Crystal record: MoFeIr2 (P4/mmm)

This crystal was modelled from NbFeIr2 (P4/mmm) by replacing Nb by Mo.

Method
PBEsol: plane-wave DFT (our DFT code), gave the structure
HSE06: hybrid DFT (our DFT code), relaxed for itself
r2SCAN+SOC: meta-GGA DFT (VASP), at the PBEsol geometry
MACE-MPA-0: machine-learned potential, relaxed for itself

Computing times, on virtual CPUs of a shared AMD EPYC server
Method | k-points | One run
PBEsol (our DFT code) | 10×10×11 | 24 s on 1 CPU
r2SCAN+SOC (VASP) | 10×10×11 | not given
mTASK (VASP) | 10×10×11 | not given
r2SCAN (VASP) | 10×10×11 | not given
HSE06 (our DFT code) | 8×8×9 | 32 s on 4 CPUs
RPA@PBEsol (VASP) | n/a | not given
MACE-MPA-0 | n/a | under 1 s on 1 CPU
PBEsol+DMFT (w2dynamics) | 16×16×16 | not given
One run is the wall time to compute the 4-atom cell from scratch, at fixed geometry with those k-points, plus any analysis of its bands, orbitals and charges, which differs between methods. The RPA's time for a cell covers about twenty starts of its program, on the primitive cell and several k-meshes, which count as one run. DMFT's k-points and times are for primitive cells, which can have fewer atoms, and one run covers its bands and all the iterations of its loop.

The properties listed below are for a state with no moment on Fe. HSE06 tends to make a metal's bands too wide and its moments too large, so a GGA is often nearer to measurement. The density of states is a broadened average over interpolated bands, and can be 20% or more from the value at the Fermi level itself.

Properties
Property | Method and value
Formation energy (eV/atom) | PBEsol gives −0.207, HSE06 gives 0.164, MACE-MPA-0 gives −0.179
Volume per atom (Å³) | PBEsol gives 13.31, HSE06 gives 13.30, MACE-MPA-0 gives 13.91
Bulk modulus (GPa) | PBEsol gives 346, HSE06 gives 349, MACE-MPA-0 gives 290
Density of states at E_F (states/eV per atom) | PBEsol gives 0.75, HSE06 gives 0.40, r2SCAN+SOC gives 0.64
Shear modulus (GPa) | PBEsol gives 213, HSE06 gives 229, MACE-MPA-0 gives 177
Debye temperature from elasticity (K) | PBEsol gives 497, HSE06 gives 515, MACE-MPA-0 gives 457
Highest phonon at Γ (cm⁻¹) | PBEsol gives 205, HSE06 gives 242, MACE-MPA-0 gives 205

It has no band gap in PBEsol, and the states at the Fermi level are mainly Fe d, Ir d and Mo d. It has none in HSE06 either. Dynamical mean-field theory (PBEsol+DMFT in w2dynamics; U = 6.6 eV and J = 0.82 eV on Fe d; U = 3.2 eV and J = 0.53 eV on Mo d) describes the paramagnet at 600 K. Such results depend on U and J. The paramagnet is a Fermi liquid. It has a mass enhancement of 1.3 and no large unscreened d moment.

Stability
At 0 K, PBEsol finds no imaginary vibration at the zone centre. The RPA's numerical error is about 5 meV per atom in a crystal with a clear gap and 15 in one without (40 in a magnetic metal), or at times three times that, so it doesn't resolve smaller differences. Its formation energies count from magnetic elements whose own energies can be 0.1 to 0.2 eV per atom off. In RPA@PBEsol (VASP), at the PBEsol geometry and so with some strain energy, this crystal's formation energy from the elements is −0.169 eV/atom.

Structure
{"space_group": "P4/mmm (No. 123)", "abc_angstrom": [3.763, 3.763, 3.762], "angles": [90, 90, 90], "sites": [["Fe", "1c", 0.5, 0.5, 0], ["Mo", "1a", 0, 0, 0], ["Ir", "2e", 0, 0.5, 0.5]]}